Relaxed structures: BiGaO2S

In BiGaO2S, one S atom in 6 was replaced by P, As or Te. All runs used one cell of 30 atoms, in which the atoms and the lattice relaxed.

P substituting for S in BiGaO2S (P4mm), 1 in 6, spin-polarized, relaxed in r2SCAN (VASP):
30
Lattice="-3.8007 -3.7751 -5.69 3.8007 3.7751 -5.69 7.5893 -3.7631 0" pbc="T T T"
O 1.932 -0.001 -9.967
O 5.692 -3.771 -9.943
O 3.801 -1.901 -9.942
Ga 5.713 -1.879 -9.261
Ga 1.895 -1.849 -9.255
S -1.9 -1.888 -7.026
S 5.68 -1.874 -7.024
S 1.89 -1.848 -7.027
P 1.9 1.888 -6.996
Bi 7.614 -3.721 -5.711
Bi 3.776 3.733 -5.711
Bi 3.797 -3.793 -5.648
Bi -0.009 -3.746 -5.648
Bi 3.807 -0.005 -5.601
Bi 7.583 0.017 -5.601
O 3.779 -5.646 -4.272
O 1.894 -3.769 -4.258
O 5.657 -3.762 -4.277
O 0.01 -1.892 -4.272
O 3.789 -1.862 -4.252
O 1.898 0.008 -4.253
O 5.695 0.006 -4.252
O 7.577 -1.875 -4.234
O 3.813 1.887 -4.234
Ga -1.9 -1.888 -3.591
Ga 1.877 -1.884 -3.571
Ga 5.694 -1.914 -3.565
Ga 1.9 1.888 -3.565
S 1.909 -1.889 -1.334
S 5.699 -1.915 -1.337

P substituting for S in BiGaO2S (P4mm), 1 in 6, spin-polarized, relaxed in PBEsol (VASP):
30
Lattice="-3.7677 -3.7748 -5.6344 3.7677 3.7748 -5.6344 7.5338 -3.7732 0" pbc="T T T"
O 3.775 -1.893 -9.852
O 1.897 -0.009 -9.867
O 5.656 -3.769 -9.835
Ga 1.889 -1.88 -9.169
Ga 5.66 -1.881 -9.171
S -1.884 -1.887 -6.929
S 1.884 -1.876 -6.934
S 5.649 -1.867 -6.931
P 1.884 1.887 -6.874
Bi -0.003 -3.769 -5.618
Bi 3.769 -3.779 -5.618
Bi 0.022 0.022 -5.645
Bi 3.757 0.009 -5.612
Bi 7.544 -0.007 -5.612
Bi 3.745 3.753 -5.645
O 3.76 -5.654 -4.237
O 1.883 -3.774 -4.219
O 5.637 -3.764 -4.232
O 0.006 -1.894 -4.237
O 3.758 -1.88 -4.218
O 7.528 -1.882 -4.206
O 1.878 -0.004 -4.201
O 5.651 0.001 -4.208
O 3.773 1.883 -4.206
Ga -1.884 -1.887 -3.532
Ga 1.874 -1.892 -3.537
Ga 5.645 -1.894 -3.534
Ga 1.884 1.887 -3.534
S 1.884 -1.906 -1.296
S 5.65 -1.897 -1.299

As substituting for S in BiGaO2S (P4mm), 1 in 6, spin-polarized, relaxed in r2SCAN (VASP):
30
Lattice="-3.811 -3.7713 -5.7229 3.811 3.7713 -5.7229 7.6106 -3.7598 0" pbc="T T T"
O 5.704 -3.768 -9.997
O 3.811 -1.89 -9.991
O 1.944 -0.004 -10.044
Ga 5.73 -1.878 -9.313
Ga 1.903 -1.842 -9.299
S -1.906 -1.886 -7.07
S 5.696 -1.873 -7.07
S 1.897 -1.832 -7.07
As 1.906 1.886 -7.039
Bi 0.001 -3.752 -5.686
Bi 3.799 -3.779 -5.686
Bi 7.619 -3.722 -5.736
Bi 3.802 3.734 -5.736
Bi 3.829 -0.006 -5.609
Bi 7.593 0.017 -5.609
O 3.785 -5.637 -4.311
O 1.9 -3.766 -4.29
O 5.667 -3.756 -4.322
O 0.015 -1.894 -4.311
O 3.8 -1.87 -4.268
O 1.907 0.009 -4.274
O 5.711 0.006 -4.252
O 7.592 -1.879 -4.247
O 3.83 1.89 -4.247
Ga -1.906 -1.886 -3.665
Ga 1.88 -1.882 -3.591
Ga 5.708 -1.918 -3.576
Ga 1.906 1.886 -3.582
S 1.914 -1.887 -1.348
S 5.713 -1.927 -1.347

As substituting for S in BiGaO2S (P4mm), 1 in 6, spin-polarized, relaxed in PBEsol (VASP):
30
Lattice="-3.7729 -3.7787 -5.671 3.7729 3.7787 -5.671 7.5445 -3.7774 0" pbc="T T T"
O 5.663 -3.767 -9.89
O 3.777 -1.885 -9.905
O 1.901 -0.013 -9.948
Ga 1.888 -1.873 -9.219
Ga 5.669 -1.878 -9.227
S -1.886 -1.889 -6.978
S 1.885 -1.875 -6.982
S 5.666 -1.865 -6.982
As 1.886 1.889 -6.932
Bi 0.002 -3.781 -5.661
Bi 3.769 -3.775 -5.661
Bi 0.015 0.013 -5.672
Bi 11.302 -0.011 -5.672
Bi 3.775 -0.005 -5.617
Bi 7.542 0.006 -5.617
O 3.761 -5.65 -4.283
O 1.886 -3.778 -4.255
O 5.643 -3.765 -4.277
O 0.01 -1.906 -4.283
O 3.767 -1.892 -4.235
O 7.538 -1.886 -4.225
O 1.881 -0.01 -4.219
O 5.659 0.001 -4.212
O 3.779 1.887 -4.225
Ga -1.886 -1.889 -3.616
Ga 1.875 -1.899 -3.556
Ga 1.886 1.889 -3.552
Ga 5.657 -1.904 -3.548
S 1.878 -1.912 -1.311
S 5.66 -1.902 -1.311

Te substituting for S in BiGaO2S (P4mm), 1 in 6, relaxed in r2SCAN (VASP):
30
Lattice="-3.8048 -3.8057 -5.7731 3.8048 3.8057 -5.7731 7.6021 -3.7982 0" pbc="T T T"
Bi 7.614 -3.779 -11.498
O 1.915 -0.008 -10.152
O 5.695 -3.783 -10.065
O 3.794 -1.867 -10.061
Ga 1.895 -1.87 -9.364
Ga 5.705 -1.882 -9.384
S -1.902 -1.903 -7.134
S 1.895 -1.889 -7.124
S 5.705 -1.894 -7.14
Te 1.902 1.903 -7.147
Bi 0.02 -3.83 -5.76
Bi 3.777 -3.774 -5.76
Bi -0.012 -0.02 -5.724
Bi 3.838 -0.026 -5.637
Bi 7.569 0.033 -5.637
O 3.783 -5.677 -4.381
O 5.688 -3.791 -4.379
O 0.015 -1.927 -4.381
O 1.899 -3.802 -4.34
O 3.808 -1.931 -4.288
O 7.596 -1.907 -4.288
O 1.907 -0.015 -4.292
O 3.811 1.914 -4.288
O 5.703 0.004 -4.232
Ga -1.902 -1.903 -3.834
Ga 1.897 -1.916 -3.611
Ga 5.707 -1.928 -3.591
Ga 1.902 1.903 -3.608
S 1.897 -1.904 -1.367
S 5.707 -1.91 -1.351

Te substituting for S in BiGaO2S (P4mm), 1 in 6, relaxed in PBEsol (VASP):
30
Lattice="-3.794 -3.7968 -5.7297 3.794 3.7968 -5.7297 7.5806 -3.7895 0" pbc="T T T"
Bi 7.595 -3.769 -11.43
O 1.912 -0.01 -10.078
O 5.68 -3.775 -9.991
O 3.784 -1.862 -9.985
Ga 1.888 -1.87 -9.292
Ga 5.69 -1.879 -9.311
S -1.897 -1.898 -7.059
S 5.694 -1.889 -7.062
Te 1.897 1.898 -7.078
S 1.891 -1.873 -7.048
Bi 0.021 -3.822 -5.734
Bi 3.766 -3.764 -5.734
Bi -0.015 -0.02 -5.7
Bi 3.828 -0.029 -5.617
Bi 7.546 0.037 -5.617
O 3.77 -5.662 -4.35
O 0.016 -1.924 -4.35
O 1.893 -3.793 -4.307
O 5.669 -3.78 -4.349
O 3.797 -1.928 -4.255
O 7.574 -1.902 -4.259
O 1.9 -0.015 -4.262
O 3.801 1.91 -4.259
O 5.687 0.004 -4.196
Ga -1.897 -1.898 -3.812
Ga 1.89 -1.91 -3.582
Ga 5.692 -1.92 -3.562
Ga 1.897 1.898 -3.583
S 1.886 -1.9 -1.333
S 5.69 -1.917 -1.318
